Computed properties of Cr5Te4 (I4/m)

This crystal was derived from Ti5Te4 (I4/m) by replacing Ti by Cr.

How was it computed?
We optimised the atoms and lattice with plane-wave PBEsol in VASP, keeping the symmetry. For comparison we relaxed it with the machine-learned potential MACE-MPA-0.

Computing times, on virtual CPUs of a shared Intel Xeon server
Method | k-points | One run
PBEsol (VASP) | 9×9×9 | not given
r2SCAN (VASP) | 9×9×9 | not given
MACE-MPA-0 | n/a | under 1 s on 1 CPU
PBEsol+DMFT (w2dynamics) | 10×10×10 | 9.6 min on 16 CPUs
One run is the wall time to compute the 9-atom cell from scratch, at fixed geometry with those k-points, plus any analysis of its bands, orbitals and charges, which differs between methods. DMFT's k-points and times are for primitive cells, which can have fewer atoms, and one run covers its bands and all the iterations of its loop.

The density of states is a broadened average over interpolated bands, and can be 20% or more from the value at the Fermi level itself. The spins were started parallel, and another order may lie lower.

Where are the atoms?
The crystal is tetragonal (I4/m). Its primitive cell in JSON:
{"lattice_angstrom": [[0.0, 0.0, -3.8371], [4.6336, -4.6336, -1.9186], [-4.6336, -4.6336, 1.9186]], "species": ["Cr", "Cr", "Cr", "Cr", "Cr", "Te", "Te", "Te", "Te"], "fractional": [[0.0, 0.0, 0.0], [0.5816, 0.0773, 0.2405], [0.4184, 0.9227, 0.7595], [0.6589, 0.7595, 0.0773], [0.3411, 0.2405, 0.9227], [0.7213, 0.1979, 0.6404], [0.2787, 0.8021, 0.3596], [0.9192, 0.3596, 0.1979], [0.0808, 0.6404, 0.8021]]}

What does the calculation predict?
Property | PBEsol | MACE-MPA-0
Formation energy (eV/atom) | 0.018 | −0.015
Spin moment per atom (μB) | 0.01 | n/a
Volume per atom (Å³) | 18.31 | 20.44
Bulk modulus (GPa) | n/a | 47
Density of states at E_F (states/eV per atom) | 0.76 | n/a

It has no band gap in PBEsol, and the states at the Fermi level are mainly Cr d. Dynamical mean-field theory (PBEsol+DMFT in w2dynamics; U = 4.5 eV and J = 0.7 eV on Cr d; a static U of 2 eV on Te p) describes the paramagnet at 600 K. Such results depend on U and J, and some true Mott insulators stay metals. The paramagnet is a Fermi liquid. It has a mass enhancement of 1.5 and no large unscreened d moment.

What is known of its stability?
At 0 K, MACE-MPA-0 finds no imaginary vibration in a supercell of 18 atoms.